Relaxed structures: Nb2WSiGe5

In Nb2WSiGe5, every W atom was replaced by V, Mo or Ta. Each began in the structure of Nb2WSiGe5, and the atoms and the lattice relaxed within its symmetry.

Nb2WSiGe5 (C2), relaxed in HSE06:
{"group": "C2", "cell": {"a": 4.867, "b": 8.502, "c": 6.673, "beta": 90.14}, "sites": [["Ge", "2a", 0, 0.3355, 0], ["Ge", "4c", 0.243, 0.5829, 0.6723], ["Ge", "4c", 0.2457, 0.4188, 0.3328], ["Nb", "4c", 0.2476, 0.7489, 0.3306], ["Si", "2a", 0, 0.6632, 0], ["W", "2a", 0, 0, 0]]}

Nb2VSiGe5 (C2), relaxed in PBEsol:
{"group": "C2", "cell": {"a": 4.839, "b": 8.449, "c": 6.649, "beta": 90.1}, "sites": [["Ge", "2a", 0, 0.3365, 0], ["Ge", "4c", 0.2469, 0.582, 0.6762], ["Ge", "4c", 0.2491, 0.4198, 0.3289], ["Nb", "4c", 0.2476, 0.7492, 0.3324], ["Si", "2a", 0, 0.6616, 0], ["V", "2a", 0, 0.9998, 0]]}

Nb2VSiGe5 (C2), relaxed in HSE06:
{"group": "C2", "cell": {"a": 4.846, "b": 8.472, "c": 6.642, "beta": 90.14}, "sites": [["Ge", "2a", 0, 0.3382, 0], ["Ge", "4c", 0.2467, 0.582, 0.6763], ["Ge", "4c", 0.2483, 0.4199, 0.3291], ["Nb", "4c", 0.2471, 0.7492, 0.3311], ["Si", "2a", 0, 0.6596, 0], ["V", "2a", 0, 0.9999, 0]]}

Nb2MoSiGe5 (C2), relaxed in PBEsol:
{"group": "C2", "cell": {"a": 4.852, "b": 8.471, "c": 6.688, "beta": 90.08}, "sites": [["Ge", "2a", 0, 0.3348, 0], ["Ge", "4c", 0.2445, 0.5827, 0.6732], ["Ge", "4c", 0.2473, 0.419, 0.332], ["Mo", "2a", 0, 0.9999, 0], ["Nb", "4c", 0.2477, 0.749, 0.332], ["Si", "2a", 0, 0.6641, 0]]}

Nb2MoSiGe5 (C2), relaxed in HSE06:
{"group": "C2", "cell": {"a": 4.859, "b": 8.5, "c": 6.679, "beta": 90.12}, "sites": [["Ge", "2a", 0, 0.3352, 0], ["Ge", "4c", 0.2439, 0.582, 0.673], ["Ge", "4c", 0.2466, 0.4197, 0.332], ["Mo", "2a", 0, 0, 0], ["Nb", "4c", 0.2476, 0.749, 0.3322], ["Si", "2a", 0, 0.6634, 0]]}

Nb2TaSiGe5 (C2), relaxed in PBEsol:
{"group": "C2", "cell": {"a": 4.914, "b": 8.506, "c": 6.716, "beta": 90.08}, "sites": [["Ge", "2a", 0, 0.3373, 0], ["Ge", "4c", 0.2427, 0.5844, 0.6699], ["Ge", "4c", 0.2451, 0.4174, 0.335], ["Nb", "4c", 0.2476, 0.7492, 0.3292], ["Si", "2a", 0, 0.6612, 0], ["Ta", "2a", 0, 0.9994, 0]]}

Nb2TaSiGe5 (C2), relaxed in HSE06:
{"group": "C2", "cell": {"a": 4.93, "b": 8.536, "c": 6.713, "beta": 90.1}, "sites": [["Ge", "2a", 0, 0.3381, 0], ["Ge", "4c", 0.2419, 0.5844, 0.6697], ["Ge", "4c", 0.2439, 0.4175, 0.3352], ["Nb", "4c", 0.2472, 0.7492, 0.3287], ["Si", "2a", 0, 0.6602, 0], ["Ta", "2a", 0, 0.9994, 0]]}
